Trigonal LiInB2C2 from first principles

The starting structure is that of LiBC (P6_3/mmc), with half of the Li replaced by In in one ordered arrangement.

How was it computed?
GPAW relaxed the cell in PBEsol, with GPAW's PBE PAW data sets, plane waves to 550 eV, Gaussian smearing of 0.1 eV. A copy was also relaxed with the machine-learned potential PET-OMat-S.

Computing times, on virtual CPUs of a shared server
Method | k-points | One run
PBEsol (GPAW) | 16×16×5 | 61 s on 2 CPUs
LAK (VASP) | 16×16×5 | not given
PET-OMat-S | n/a | under 1 s on 1 CPU
One run is the wall time to compute the 6-atom cell from scratch, at fixed geometry with those k-points, plus any analysis of its bands, orbitals and charges, which differs between methods.

A machine-learned potential finds that this structure, once disturbed, distorts and gains at least 105 meV per atom. The density of states is a broadened average over interpolated bands, and can be 20% or more from the value at the Fermi level itself. The formation energy's elemental references include diamond-cubic C.

Where are the atoms?
The crystal is trigonal (P-3m1). Its primitive cell in POSCAR format:
LiInB2C2
1.0
2.7931 0 0
-1.3966 2.4189 0
0 0 8.7863
Li B C In
1 2 2 1
Direct
0 0 0.5
0.3333 0.6667 0.301
0.6667 0.3333 0.699
0.3333 0.6667 0.6955
0.6667 0.3333 0.3045
0 0 0

What does the calculation predict?
Formation energy (eV/atom): PBEsol gives 0.049, PET-OMat-S gives 0.009
Volume per atom (Å³): PBEsol gives 9.89, PET-OMat-S gives 10.12
Density of states at E_F (states/eV per atom): PBEsol gives 0.20

It has no band gap in PBEsol.

What is known of its stability?
At 0 K, PET-OMat-S finds it unstable against strain. In PBEsol it is unstable against its elements.